Relaxed structures from a DFT study of Cu on Mo's site in MoS2 (R3m)

They can include metastable forms and reference structures, such as a clean host or a free molecule. Learned potentials proposed many of the starting structures, and made any amorphous part.

A periodic cell (CuMo31S64, atomic moments summing to 2.5 μB), relaxed in r2SCAN+rVV10:
96
Lattice="-12.7017 0 0 -6.3508 -11 0 -6.3508 -3.6667 12.3898" pbc="T T T"
Mo -12.701 -10.993 0
Mo -12.702 -5.508 0.013
Mo -9.531 -5.493 -0.001
Mo -14.32 -2.78 0.047
Mo -11.081 -2.783 0.047
Mo -7.929 -2.751 0.009
Mo -4.77 -2.75 0.009
Mo -9.494 -0.025 0.013
Mo -3.209 -0.02 0.014
Cu -12.702 -0.337 0.219
S -6.353 -9.181 1.423
S -15.921 -9.161 1.514
S -12.703 -9.155 1.546
S -9.485 -9.159 1.517
S -7.928 -6.414 1.529
S -4.773 -6.415 1.528
S -14.296 -6.433 1.557
S -11.108 -6.432 1.557
S -12.702 -3.689 1.587
S -9.493 -3.694 1.58
S -6.35 -3.668 1.564
S -3.206 -3.694 1.58
S -11.013 -0.98 1.637
S -1.688 -0.977 1.638
S -7.913 -0.918 1.566
S -4.788 -0.918 1.567
S -19.052 -10.996 4.643
S -15.876 -10.996 4.645
S -12.702 -10.995 4.644
S -9.528 -10.996 4.645
S -17.467 -8.247 4.641
S -14.292 -8.246 4.643
S -11.111 -8.246 4.643
S -7.936 -8.247 4.64
S -15.879 -5.497 4.644
S -12.702 -5.497 4.645
S -9.524 -5.497 4.644
S -6.351 -5.497 4.643
S -14.291 -2.75 4.646
S -11.112 -2.75 4.646
S -7.938 -2.745 4.646
S -4.764 -2.745 4.646
Mo -19.052 -12.831 6.197
Mo -15.876 -12.83 6.199
Mo -12.702 -12.826 6.201
Mo -9.527 -12.83 6.199
Mo -17.465 -10.079 6.197
Mo -14.289 -10.078 6.198
Mo -11.114 -10.078 6.198
Mo -7.938 -10.079 6.197
Mo -15.88 -7.33 6.198
Mo -12.702 -7.331 6.196
Mo -9.523 -7.33 6.198
Mo -6.351 -7.33 6.198
Mo -14.291 -4.582 6.199
Mo -11.112 -4.582 6.199
Mo -7.937 -4.58 6.199
Mo -4.765 -4.58 6.199
S -19.053 -10.998 7.75
S -15.877 -10.996 7.753
S -12.702 -10.991 7.752
S -9.526 -10.996 7.754
S -17.467 -8.247 7.754
S -14.291 -8.244 7.75
S -11.113 -8.244 7.75
S -7.937 -8.247 7.754
S -15.881 -5.496 7.755
S -12.702 -5.497 7.752
S -9.523 -5.496 7.755
S -6.351 -5.497 7.755
S -14.289 -2.748 7.752
S -11.114 -2.748 7.752
S -7.938 -2.746 7.754
S -4.764 -2.746 7.755
S -12.704 -12.648 10.713
S -22.24 -12.855 10.82
S -15.867 -12.853 10.82
S -19.053 -12.83 10.825
S -20.634 -10.079 10.832
S -17.471 -10.078 10.833
S -14.305 -10.01 10.803
S -11.098 -10.01 10.803
S -15.88 -7.322 10.846
S -12.7 -7.307 10.827
S -9.522 -7.32 10.847
S -14.281 -4.59 10.839
S -11.12 -4.589 10.839
S -19.053 -7.318 10.878
S -17.48 -4.575 10.926
S -7.921 -4.571 10.926
Mo -14.267 -11.858 12.309
Mo -11.142 -11.86 12.307
Mo -20.649 -11.918 12.376
Mo -17.457 -11.917 12.377
Mo -22.222 -9.16 12.388
Mo -12.701 -9.137 12.37

A periodic cell (CuMo31S64, charge -3, atomic moments summing to 1.6 μB), relaxed in r2SCAN+rVV10:
96
Lattice="-12.7017 0 0 -6.3508 -11 0 -6.3508 -3.6667 12.3898" pbc="T T T"
Mo -14.302 -8.256 0.007
Mo -11.105 -8.254 0.006
Mo -12.703 -5.511 0.025
Mo -9.51 -5.482 0.009
Mo -3.191 -5.488 0.01
Mo -7.928 -2.751 0.018
Mo -4.774 -2.752 0.017
Mo -9.465 -0.024 0.031
Mo -6.353 -0.015 0.01
Mo -3.239 -0.019 0.028
Mo -14.33 -2.811 0.055
Mo -11.072 -2.811 0.055
Cu -12.696 -0.52 0.166
S -6.357 -9.173 1.435
S -15.924 -9.162 1.537
S -9.485 -9.161 1.536
S -12.703 -9.168 1.555
S -14.303 -6.43 1.565
S -11.102 -6.428 1.565
S -7.927 -6.399 1.556
S -4.776 -6.401 1.557
S -12.703 -3.695 1.59
S -9.489 -3.691 1.595
S -6.35 -3.668 1.572
S -3.21 -3.695 1.592
S -11.019 -0.97 1.639
S -1.675 -0.961 1.634
S -7.909 -0.929 1.588
S -4.793 -0.927 1.585
S -19.053 -10.998 4.63
S -15.875 -11 4.638
S -12.702 -10.996 4.641
S -9.529 -11 4.637
S -17.468 -8.248 4.632
S -14.291 -8.249 4.639
S -11.112 -8.249 4.639
S -7.937 -8.248 4.633
S -15.88 -5.498 4.637
S -12.701 -5.499 4.638
S -9.525 -5.499 4.639
S -6.351 -5.498 4.639
S -14.292 -2.749 4.636
S -11.112 -2.749 4.637
S -7.939 -2.745 4.643
S -4.765 -2.746 4.643
Mo -15.879 -12.831 6.195
Mo -12.704 -12.826 6.199
Mo -9.527 -12.831 6.194
Mo -17.466 -10.082 6.189
Mo -14.29 -10.081 6.196
Mo -11.115 -10.081 6.196
Mo -7.939 -10.082 6.189
Mo -15.881 -7.33 6.193
Mo -12.702 -7.332 6.193
Mo -9.525 -7.331 6.194
Mo -6.352 -7.333 6.191
Mo -14.293 -4.583 6.193
Mo -11.113 -4.582 6.194
Mo -7.939 -4.581 6.196
Mo -4.764 -4.582 6.195
Mo -12.703 -1.832 6.189
S -19.053 -10.999 7.744
S -17.467 -8.249 7.748
S -14.291 -8.246 7.75
S -7.938 -8.25 7.749
S -12.703 -5.498 7.749
S -14.289 -2.749 7.748
S -11.117 -2.749 7.75
S -15.88 -10.998 7.751
S -12.703 -10.997 7.757
S -9.525 -10.999 7.75
S -11.114 -8.246 7.75
S -15.881 -5.497 7.753
S -9.524 -5.496 7.754
S -6.352 -5.499 7.753
S -7.938 -2.747 7.756
S -4.766 -2.747 7.755
S -19.054 -12.837 10.85
S -12.706 -12.698 10.771
S -14.297 -10.023 10.817
S -11.107 -10.027 10.816
S -15.871 -7.326 10.848
S -12.701 -7.314 10.838
S -14.28 -4.595 10.841
S -11.124 -4.593 10.841
S -22.248 -12.854 10.852
S -15.86 -12.852 10.851
S -20.642 -10.083 10.854
S -17.464 -10.081 10.854
S -19.053 -7.332 10.889
S -9.53 -7.33 10.85
S -17.469 -4.577 10.938
S -7.925 -4.564 10.943
Mo -14.277 -11.846 12.354
Mo -11.133 -11.849 12.353
Mo -12.702 -9.138 12.385

A periodic cell (CuMo31S64, charge -3, atomic moments summing to 1.6 μB), relaxed in r2SCAN+rVV10:
96
Lattice="-12.7017 0 0 -6.3508 -11 0 -6.3508 -3.6667 12.3898" pbc="T T T"
Cu -18.629 -10.736 0.023
Mo -11.104 -8.252 0.004
Mo -14.289 -8.245 0.006
Mo -7.953 -8.173 0.005
Mo -4.751 -8.177 0.011
Mo -12.7 -5.493 0.004
Mo -9.496 -5.478 0.002
Mo -6.357 -5.481 0.002
Mo -3.199 -5.487 0.002
Mo -11.067 -2.804 0.008
Mo -7.933 -2.756 0.003
Mo -4.783 -2.759 0
Mo -9.469 -0.019 0.011
Mo -6.356 -0.012 0.003
S -9.505 -9.189 1.539
S -11.104 -6.413 1.549
S -12.711 -3.65 1.543
S -1.616 -0.941 1.531
S -15.88 -9.167 1.551
S -12.695 -9.168 1.553
S -6.36 -9.09 1.558
S -14.291 -6.408 1.552
S -7.938 -6.385 1.577
S -4.764 -6.381 1.572
S -9.505 -3.674 1.578
S -6.354 -3.664 1.562
S -3.193 -3.67 1.56
S -11.079 -0.957 1.557
S -7.917 -0.929 1.57
S -4.776 -0.927 1.556
S -19.054 -10.997 4.63
S -15.877 -11 4.635
S -12.701 -10.999 4.637
S -9.525 -11.001 4.63
S -17.466 -8.246 4.636
S -14.291 -8.248 4.635
S -11.111 -8.248 4.634
S -7.938 -8.246 4.637
S -15.878 -5.497 4.636
S -12.702 -5.495 4.635
S -9.526 -5.498 4.635
S -6.352 -5.497 4.642
S -14.291 -2.746 4.632
S -11.112 -2.747 4.636
S -7.939 -2.749 4.642
S -4.764 -2.748 4.64
Mo -19.054 -12.83 6.189
Mo -15.878 -12.83 6.195
Mo -12.704 -12.83 6.196
Mo -9.526 -12.83 6.191
Mo -17.465 -10.081 6.191
Mo -14.291 -10.081 6.192
Mo -11.113 -10.081 6.192
Mo -7.941 -10.081 6.19
Mo -15.878 -7.329 6.194
Mo -12.702 -7.331 6.19
Mo -9.528 -7.328 6.193
Mo -6.352 -7.33 6.195
Mo -14.293 -4.58 6.193
Mo -11.113 -4.582 6.192
Mo -7.944 -4.582 6.198
Mo -4.763 -4.582 6.196
S -19.053 -10.997 7.747
S -14.289 -8.248 7.748
S -11.115 -8.247 7.749
S -12.702 -5.499 7.748
S -14.29 -2.747 7.749
S -15.878 -10.997 7.752
S -12.702 -10.997 7.752
S -9.526 -10.998 7.75
S -17.465 -8.248 7.751
S -7.94 -8.248 7.751
S -15.878 -5.497 7.755
S -9.527 -5.497 7.758
S -6.354 -5.497 7.757
S -11.116 -2.748 7.751
S -7.939 -2.749 7.758
S -4.764 -2.747 7.754
S -19.048 -12.833 10.847
S -20.641 -10.078 10.848
S -17.456 -10.081 10.849
S -14.288 -10.055 10.82
S -11.115 -10.056 10.828
S -15.86 -7.338 10.82
S -12.707 -7.331 10.831
S -9.545 -7.341 10.831
S -14.276 -4.592 10.83
S -11.132 -4.592 10.834
S -7.986 -4.619 10.839
S -15.856 -12.851 10.854
S -22.233 -12.836 10.858
S -12.714 -12.771 10.86
S -19.057 -7.319 10.853
S -17.453 -4.611 10.874
Mo -7.981 -6.443 12.388
Mo -9.561 -3.699 12.386

A periodic cell (CuMo15S32, charge -3, atomic moments summing to 1.7 μB), relaxed in r2SCAN+rVV10:
48
Lattice="6.3508 -3.6667 -6.1949 0 7.3333 -6.1949 6.3508 3.6667 6.1949" pbc="T T T"
S 6.344 -1.592 -7.904
S 7.927 0.977 -7.761
S 6.32 3.679 -7.741
S 9.5 3.656 -7.728
S 11.046 6.346 -7.744
S 4.732 6.395 -7.716
S 7.892 6.393 -7.74
S 1.492 6.423 -7.579
Mo 7.901 -0.853 -6.232
Mo 3.172 1.839 -6.178
Mo 6.329 1.849 -6.197
Mo 9.487 1.837 -6.177
Mo 4.753 4.569 -6.159
Mo 7.907 4.569 -6.174
Mo 6.331 7.314 -6.179
Mo 9.483 7.282 -6.198
Mo 1.592 4.527 -6.103
Mo 11.065 4.512 -6.139
Mo 3.181 7.271 -6.118
S 6.325 -1.833 -4.737
S 4.752 0.912 -4.643
S 7.902 0.923 -4.633
S 3.193 3.622 -4.582
S 9.472 3.638 -4.597
S 6.336 3.658 -4.615
S 11.054 6.348 -4.621
S 4.785 6.392 -4.591
S 7.92 6.403 -4.623
S 1.677 6.33 -4.517
S 9.508 1.806 -1.557
S 11.081 4.648 -1.572
S 3.133 1.778 -1.516
S 6.317 1.817 -1.536
S 4.741 4.569 -1.522
S 7.913 4.58 -1.529
S 6.34 7.331 -1.489
S 9.494 7.348 -1.517
Cu 12.474 0.289 -0.34
Mo 4.728 2.726 0.021
Mo 7.925 2.73 0.003
Mo 11.102 2.804 -0.049
Mo 6.33 5.482 0.04
S 9.547 1.811 1.521
S 3.1 1.821 1.552
S 6.336 1.822 1.564
S 4.73 4.556 1.581
S 7.932 4.552 1.573
S 6.319 7.315 1.595

A periodic cell (CuMo31S64, charge -3, atomic moments summing to 1.7 μB), relaxed in r2SCAN+rVV10:
96
Lattice="-12.7017 0 0 -6.3508 -11 0 -6.3508 -3.6667 12.3898" pbc="T T T"
Mo -14.299 -8.26 0.007
Mo -12.697 -5.51 0.025
Mo -9.506 -5.48 0.006
Mo -3.187 -5.489 0.01
Mo -14.311 -2.805 0.047
Mo -7.928 -2.753 0.022
Mo -4.771 -2.753 0.009
Mo -6.347 -0.011 0.003
Mo -11.093 -2.786 0.084
Mo -9.5 -0.05 0.062
S -6.349 -9.157 1.448
S -15.926 -9.167 1.539
S -9.475 -9.179 1.507
S -7.928 -6.409 1.543
S -12.693 -9.17 1.55
S -14.299 -6.431 1.564
S -11.096 -6.434 1.556
S -4.775 -6.397 1.554
S -12.708 -3.685 1.594
S -9.491 -3.694 1.596
S -6.345 -3.666 1.569
S -3.199 -3.682 1.579
S -1.611 -0.96 1.563
S -7.896 -0.93 1.586
S -4.759 -0.919 1.559
S -11.012 -0.98 1.662
S -19.052 -11.009 4.63
S -15.874 -11.01 4.635
S -12.7 -11.005 4.637
S -9.524 -11.011 4.634
S -17.468 -8.259 4.635
S -14.29 -8.259 4.638
S -11.11 -8.26 4.638
S -7.935 -8.26 4.635
S -15.878 -5.507 4.636
S -12.701 -5.507 4.637
S -9.525 -5.507 4.636
S -6.352 -5.506 4.643
S -14.291 -2.755 4.632
S -11.111 -2.758 4.636
S -7.937 -2.755 4.644
S -4.766 -2.753 4.641
Mo -12.703 -12.833 6.199
Mo -20.639 -10.093 6.192
Mo -17.465 -10.094 6.191
Mo -14.29 -10.091 6.195
Mo -11.112 -10.091 6.194
Mo -19.052 -7.341 6.194
Mo -15.88 -7.338 6.193
Mo -12.701 -7.34 6.193
Mo -9.523 -7.337 6.194
Mo -17.463 -4.588 6.195
Mo -14.291 -4.59 6.193
Mo -11.113 -4.59 6.195
Mo -7.943 -4.59 6.198
Mo -15.877 -1.842 6.194
Mo -12.702 -1.844 6.191
Mo -9.528 -1.841 6.195
S -19.051 -11.01 7.748
S -17.465 -8.26 7.75
S -11.112 -8.254 7.75
S -15.877 -11.007 7.754
S -12.701 -10.999 7.753
S -9.524 -11.009 7.753
S -14.29 -8.254 7.75
S -7.938 -8.259 7.75
S -15.88 -5.506 7.755
S -12.702 -5.508 7.751
S -9.526 -5.508 7.756
S -6.35 -5.507 7.755
S -14.289 -2.757 7.752
S -11.115 -2.758 7.754
S -7.938 -2.757 7.758
S -4.762 -2.758 7.756
S -12.683 -12.581 10.662
S -19.058 -12.838 10.842
S -15.866 -12.85 10.826
S -17.462 -10.078 10.849
S -14.3 -10.011 10.809
S -11.099 -10.01 10.813
S -12.706 -7.309 10.833
S -9.523 -7.332 10.849
S -11.132 -4.595 10.832
S -7.981 -4.635 10.829
S -22.245 -12.874 10.862
S -20.638 -10.085 10.855
S -19.04 -7.324 10.895
S -15.892 -7.305 10.862
S -14.297 -4.592 10.855
S -17.53 -4.561 10.985
Cu -12.902 -14.365 12.037
Mo -14.272 -11.847 12.333
Mo -11.122 -11.832 12.343
Mo -17.454 -11.923 12.382
Mo -12.7 -9.132 12.38
Mo -9.545 -3.709 12.379

A periodic cell (CuMo31S64, charge -1, atomic moments summing to 3.4 μB), relaxed in r2SCAN+rVV10:
96
Lattice="-12.7017 0 0 -6.3508 -11 0 -6.3508 -3.6667 12.3898" pbc="T T T"
Cu -6.625 -10.86 -0.001
Mo -14.294 -8.25 0.002
Mo -11.117 -8.245 0
Mo -4.761 -8.193 0.002
Mo -12.702 -5.492 0.003
Mo -9.516 -5.498 0.001
Mo -6.347 -5.486 -0.001
Mo -3.177 -5.494 0
Mo -11.063 -2.756 0.014
Mo -7.922 -2.754 0.002
Mo -4.768 -2.752 -0.001
Mo -1.633 -2.776 0.002
Mo -9.493 -0.037 0.009
Mo -6.343 -0.006 0
S -15.892 -9.18 1.544
S -9.521 -9.164 1.541
S -6.346 -9.13 1.55
S -12.697 -3.643 1.546
S -12.704 -9.165 1.553
S -14.29 -6.414 1.555
S -11.116 -6.413 1.555
S -7.934 -6.398 1.562
S -4.763 -6.39 1.565
S -9.499 -3.682 1.563
S -6.345 -3.666 1.56
S -3.193 -3.674 1.565
S -11.044 -0.958 1.585
S -7.912 -0.926 1.562
S -4.774 -0.924 1.563
S -1.617 -0.934 1.555
S -19.049 -10.999 4.638
S -15.873 -10.999 4.639
S -12.699 -10.999 4.641
S -9.523 -11 4.64
S -17.463 -8.248 4.641
S -14.288 -8.249 4.64
S -11.11 -8.249 4.64
S -7.935 -8.248 4.641
S -15.875 -5.498 4.64
S -12.698 -5.497 4.641
S -9.523 -5.498 4.641
S -6.348 -5.497 4.644
S -14.288 -2.748 4.641
S -11.11 -2.75 4.639
S -7.936 -2.748 4.642
S -4.761 -2.749 4.644
Mo -15.876 -12.831 6.194
Mo -12.7 -12.831 6.196
Mo -9.525 -12.832 6.196
Mo -20.638 -10.082 6.195
Mo -17.462 -10.082 6.194
Mo -14.288 -10.082 6.196
Mo -11.112 -10.082 6.195
Mo -15.875 -7.33 6.195
Mo -12.7 -7.332 6.193
Mo -9.524 -7.331 6.195
Mo -6.349 -7.331 6.196
Mo -17.462 -4.582 6.198
Mo -14.289 -4.583 6.195
Mo -11.111 -4.582 6.197
Mo -7.937 -4.581 6.197
Mo -12.699 -1.832 6.194
S -19.05 -10.999 7.749
S -14.287 -8.248 7.749
S -11.112 -8.248 7.749
S -15.875 -10.999 7.752
S -12.699 -10.998 7.751
S -9.524 -10.998 7.751
S -17.462 -8.249 7.75
S -7.936 -8.249 7.751
S -15.875 -5.498 7.753
S -12.7 -5.5 7.75
S -9.523 -5.499 7.752
S -6.348 -5.498 7.754
S -14.287 -2.749 7.751
S -11.112 -2.748 7.752
S -7.937 -2.748 7.752
S -4.762 -2.749 7.754
S -19.056 -12.831 10.838
S -15.873 -12.83 10.845
S -12.699 -12.787 10.833
S -20.638 -10.081 10.838
S -17.468 -10.076 10.839
S -14.287 -10.061 10.827
S -11.112 -10.06 10.826
S -15.858 -7.34 10.838
S -12.698 -7.331 10.83
S -9.54 -7.341 10.825
S -14.271 -4.591 10.835
S -11.127 -4.59 10.825
S -7.966 -4.6 10.836
S -22.244 -12.85 10.855
S -19.041 -7.306 10.857
S -17.424 -4.604 10.852
Mo -14.292 -11.866 12.386
Mo -9.571 -3.683 12.387

A periodic cell (CuMo31S64, charge +1, atomic moments summing to 1.6 μB), relaxed in r2SCAN+rVV10:
96
Lattice="-12.7017 0 0 -6.3508 -11 0 -6.3508 -3.6667 12.3898" pbc="T T T"
Mo -12.699 -10.989 -0.001
Mo -14.301 -8.246 0.006
Mo -11.108 -8.245 0
Mo -7.913 -8.223 0.014
Mo -4.794 -8.218 0.022
Mo -15.869 -5.495 0.001
Mo -9.53 -5.498 0.001
Mo -6.35 -5.485 0.005
Mo -7.925 -2.752 0.001
Mo -9.484 -0.01 0.013
S -9.518 -9.172 1.549
S -12.702 -3.64 1.532
S -1.621 -0.942 1.54
S -15.888 -9.172 1.56
S -12.702 -9.157 1.557
S -6.353 -9.105 1.588
S -14.285 -6.41 1.56
S -11.121 -6.412 1.557
S -7.945 -6.392 1.562
S -4.756 -6.388 1.565
S -9.506 -3.678 1.56
S -6.347 -3.661 1.565
S -3.192 -3.671 1.56
S -11.046 -0.954 1.573
S -7.911 -0.923 1.563
S -4.774 -0.919 1.556
S -19.052 -10.998 4.646
S -15.876 -11.001 4.645
S -12.701 -11 4.644
S -9.526 -11 4.646
S -17.464 -8.247 4.644
S -14.29 -8.249 4.645
S -11.112 -8.248 4.646
S -7.938 -8.247 4.645
S -15.877 -5.498 4.646
S -12.701 -5.496 4.646
S -9.526 -5.498 4.647
S -6.351 -5.5 4.646
S -14.29 -2.747 4.645
S -11.112 -2.748 4.646
S -7.938 -2.749 4.646
S -4.762 -2.748 4.646
Mo -19.053 -12.832 6.198
Mo -15.877 -12.832 6.199
Mo -12.702 -12.832 6.198
Mo -9.527 -12.832 6.199
Mo -17.464 -10.081 6.196
Mo -14.29 -10.083 6.197
Mo -11.115 -10.082 6.197
Mo -7.939 -10.081 6.197
Mo -15.879 -7.332 6.198
Mo -12.703 -7.332 6.197
Mo -9.526 -7.332 6.199
Mo -6.351 -7.333 6.197
Mo -14.29 -4.582 6.199
Mo -11.114 -4.582 6.2
Mo -7.938 -4.582 6.199
Mo -4.764 -4.582 6.198
S -19.052 -10.998 7.75
S -15.877 -10.999 7.752
S -12.701 -11 7.752
S -9.526 -10.999 7.752
S -14.289 -8.25 7.75
S -17.465 -8.249 7.753
S -11.114 -8.25 7.75
S -7.938 -8.249 7.753
S -15.877 -5.499 7.753
S -12.702 -5.499 7.752
S -9.525 -5.499 7.753
S -6.35 -5.501 7.752
S -14.289 -2.749 7.753
S -11.114 -2.749 7.754
S -7.937 -2.749 7.753
S -4.763 -2.749 7.753
S -19.057 -12.821 10.836
S -15.86 -12.829 10.843
S -20.64 -10.083 10.832
S -17.468 -10.08 10.832
S -14.289 -10.072 10.842
S -11.113 -10.073 10.843
S -19.049 -7.313 10.841
S -15.851 -7.348 10.83
S -12.702 -7.333 10.828
S -9.551 -7.348 10.821
S -17.413 -4.617 10.834
S -14.273 -4.585 10.835
S -11.136 -4.586 10.827
S -8.007 -4.62 10.802
S -22.251 -12.84 10.858
S -12.701 -12.809 10.853
Mo -19.056 -9.159 12.387
Mo -17.407 -6.422 12.381
Mo -11.125 -6.418 12.387
Mo -8 -6.423 12.377
Cu -19.049 -3.982 12.365
Mo -9.565 -3.67 12.379

A periodic cell (CuMo31S64, charge +1, atomic moments summing to 1.6 μB), relaxed in r2SCAN+rVV10:
96
Lattice="-12.7017 0 0 -6.3508 -11 0 -6.3508 -3.6667 12.3898" pbc="T T T"
Mo -15.843 -10.989 0.011
Mo -12.697 -5.492 0.01
Mo -4.777 -2.751 0.006
Mo -11.071 -2.744 0.034
Mo -7.932 -2.742 0.004
Mo -1.644 -2.772 0.052
Cu -12.76 -0.328 0.213
S -6.353 -9.2 1.442
S -9.478 -9.166 1.504
S -15.895 -9.146 1.524
S -12.689 -9.149 1.542
S -7.929 -6.422 1.52
S -4.773 -6.425 1.528
S -14.287 -6.422 1.555
S -11.104 -6.426 1.552
S -12.695 -3.667 1.578
S -9.495 -3.684 1.57
S -6.356 -3.67 1.56
S -3.219 -3.702 1.579
S -11.033 -0.956 1.623
S -1.707 -0.997 1.643
S -7.918 -0.907 1.565
S -4.791 -0.914 1.564
S -6.351 -5.494 4.648
S -19.054 -10.99 4.652
S -15.877 -10.991 4.654
S -12.701 -10.988 4.652
S -9.528 -10.99 4.655
S -17.466 -8.243 4.65
S -14.292 -8.241 4.653
S -11.112 -8.241 4.653
S -7.938 -8.242 4.65
S -15.879 -5.494 4.651
S -12.702 -5.493 4.653
S -9.525 -5.494 4.651
S -14.292 -2.744 4.652
S -11.112 -2.743 4.651
S -7.938 -2.74 4.651
S -4.763 -2.74 4.651
Mo -19.053 -12.826 6.202
Mo -15.877 -12.825 6.205
Mo -12.702 -12.823 6.204
Mo -9.527 -12.825 6.204
Mo -17.466 -10.074 6.206
Mo -14.291 -10.073 6.206
Mo -11.114 -10.073 6.207
Mo -7.939 -10.074 6.206
Mo -15.881 -7.325 6.206
Mo -12.703 -7.325 6.206
Mo -9.524 -7.325 6.207
Mo -6.352 -7.325 6.204
Mo -14.293 -4.577 6.205
Mo -11.114 -4.577 6.204
Mo -7.937 -4.576 6.203
Mo -4.766 -4.576 6.202
S -19.053 -10.995 7.757
S -15.878 -10.993 7.759
S -12.703 -10.991 7.757
S -9.526 -10.993 7.76
S -17.467 -8.242 7.761
S -14.292 -8.24 7.758
S -11.113 -8.24 7.76
S -7.937 -8.242 7.761
S -15.883 -5.49 7.761
S -12.702 -5.49 7.758
S -9.523 -5.489 7.76
S -6.351 -5.492 7.758
S -14.289 -2.744 7.757
S -11.115 -2.744 7.756
S -7.937 -2.743 7.757
S -4.764 -2.743 7.757
S -12.7 -12.684 10.719
S -15.861 -12.855 10.808
S -22.222 -12.837 10.812
S -19.044 -12.824 10.822
S -20.627 -10.068 10.831
S -17.471 -10.071 10.826
S -14.302 -10.016 10.802
S -11.094 -10.029 10.807
S -15.878 -7.314 10.842
S -12.704 -7.309 10.824
S -9.532 -7.325 10.844
S -14.288 -4.577 10.835
S -11.132 -4.59 10.832
S -19.058 -7.298 10.881
S -17.507 -4.551 10.921
S -7.965 -4.593 10.89
Mo -14.242 -11.874 12.297
Mo -11.112 -11.878 12.317
Mo -19.051 -14.654 12.386
Mo -20.638 -11.908 12.374
Mo -17.447 -11.911 12.369
Mo -22.22 -9.161 12.387
Mo -15.884 -9.156 12.382
Mo -12.701 -9.144 12.368
Mo -9.566 -3.689 12.385

A periodic cell (CuMo15S32, charge +1, atomic moments summing to 1.6 μB), relaxed in r2SCAN+rVV10:
48
Lattice="6.3508 -3.6667 -6.1949 0 7.3333 -6.1949 6.3508 3.6667 6.1949" pbc="T T T"
S 6.354 -1.68 -7.811
S 4.751 0.969 -7.751
S 6.348 3.689 -7.756
S 7.952 0.968 -7.748
S 1.573 6.418 -7.714
Mo 4.809 -0.873 -6.222
Mo 7.907 -0.869 -6.21
Mo 6.352 1.866 -6.2
Mo 1.602 4.543 -6.183
Mo 4.766 4.589 -6.193
Mo 7.936 4.588 -6.195
Mo 3.194 7.291 -6.2
Mo 9.53 7.279 -6.213
S 4.755 0.947 -4.655
S 7.953 0.955 -4.652
S 6.362 -1.735 -4.646
S 3.187 3.657 -4.626
S 6.351 3.683 -4.635
S 9.516 3.658 -4.63
S 1.612 6.372 -4.62
S 4.775 6.414 -4.629
S 7.935 6.415 -4.638
S 11.1 6.373 -4.628
S 4.769 -0.921 -1.564
S 7.926 -0.921 -1.562
S 6.352 1.832 -1.563
S 9.561 1.814 -1.557
S 4.767 4.568 -1.562
S 7.939 4.567 -1.561
S 3.172 7.335 -1.559
S 9.527 7.34 -1.561
S 3.148 1.818 -1.55
S 6.349 7.319 -1.546
S 4.756 10.067 -1.548
Mo 6.35 0.007 -0.002
Cu 0.057 0.052 0.014
Mo 4.759 2.736 -0.005
Mo 7.955 2.732 -0.009
Mo 3.193 5.506 -0.003
Mo 6.354 5.475 0.001
Mo 9.516 5.507 -0.002
Mo 4.751 8.219 0.008
S 3.148 1.818 1.535
S 9.57 1.812 1.525
S 6.357 1.832 1.553
S 4.766 4.561 1.559
S 7.943 4.558 1.556
S 6.35 7.31 1.556

A periodic cell (CuMo31S64, charge +1, atomic moments summing to 1.6 μB), relaxed in r2SCAN+rVV10:
96
Lattice="-12.7017 0 0 -6.3508 -11 0 -6.3508 -3.6667 12.3898" pbc="T T T"
Mo -4.783 -8.191 0.006
Mo -11.092 -2.773 -0.001
Mo -9.484 -0.041 0.004
Cu -18.738 -10.836 0.055
S -15.89 -9.172 1.546
S -9.521 -9.175 1.536
S -11.128 -6.42 1.55
S -3.184 -3.665 1.544
S -12.708 -3.649 1.536
S -4.771 -0.92 1.544
S -1.607 -0.923 1.533
S -12.705 -9.164 1.552
S -6.344 -9.094 1.574
S -14.29 -6.416 1.554
S -7.946 -6.399 1.552
S -4.761 -6.381 1.562
S -9.515 -3.681 1.552
S -6.35 -3.663 1.558
S -11.034 -0.957 1.586
S -7.907 -0.928 1.561
S -19.055 -10.981 4.643
S -15.877 -10.983 4.643
S -12.702 -10.981 4.644
S -9.528 -10.982 4.642
S -17.466 -8.23 4.643
S -14.292 -8.231 4.644
S -11.115 -8.232 4.644
S -7.94 -8.23 4.643
S -15.878 -5.481 4.643
S -12.704 -5.479 4.644
S -9.528 -5.481 4.642
S -6.353 -5.482 4.643
S -14.291 -2.732 4.642
S -11.113 -2.729 4.644
S -7.941 -2.731 4.644
S -4.763 -2.731 4.641
Mo -19.055 -12.815 6.196
Mo -15.879 -12.814 6.197
Mo -12.703 -12.815 6.195
Mo -9.528 -12.814 6.195
Mo -17.467 -10.064 6.195
Mo -14.291 -10.064 6.197
Mo -11.115 -10.065 6.197
Mo -7.941 -10.065 6.195
Mo -15.88 -7.313 6.197
Mo -12.704 -7.314 6.197
Mo -9.528 -7.314 6.197
Mo -6.353 -7.314 6.196
Mo -14.293 -4.564 6.198
Mo -11.115 -4.565 6.197
Mo -7.941 -4.566 6.196
Mo -4.766 -4.564 6.195
S -19.054 -10.982 7.748
S -14.292 -8.231 7.75
S -11.114 -8.232 7.749
S -12.703 -5.481 7.75
S -7.939 -2.733 7.75
S -4.764 -2.732 7.748
S -15.879 -10.981 7.75
S -12.702 -10.983 7.75
S -9.527 -10.982 7.75
S -17.466 -8.232 7.75
S -7.94 -8.232 7.75
S -15.881 -5.481 7.751
S -9.527 -5.481 7.751
S -6.353 -5.482 7.75
S -14.291 -2.731 7.751
S -11.116 -2.732 7.751
S -19.061 -12.829 10.825
S -15.868 -12.832 10.831
S -12.699 -12.785 10.842
S -20.643 -10.086 10.826
S -17.477 -10.086 10.827
S -14.294 -10.068 10.832
S -11.117 -10.059 10.826
S -19.05 -7.319 10.832
S -15.87 -7.341 10.833
S -12.706 -7.333 10.821
S -9.544 -7.346 10.823
S -17.428 -4.596 10.848
S -14.271 -4.594 10.825
S -11.136 -4.588 10.821
S -7.988 -4.609 10.802
S -22.249 -12.841 10.85
Mo -19.057 -14.658 12.382
Mo -20.647 -11.916 12.386
Mo -17.469 -11.921 12.381
Mo -14.303 -11.885 12.386
Mo -22.226 -9.17 12.384
Mo -19.063 -9.16 12.382
Mo -15.887 -9.169 12.385
Mo -12.704 -9.153 12.386
Mo -14.28 -6.421 12.386
Mo -11.125 -6.42 12.379
Mo -7.978 -6.404 12.364
Mo -9.541 -3.696 12.366
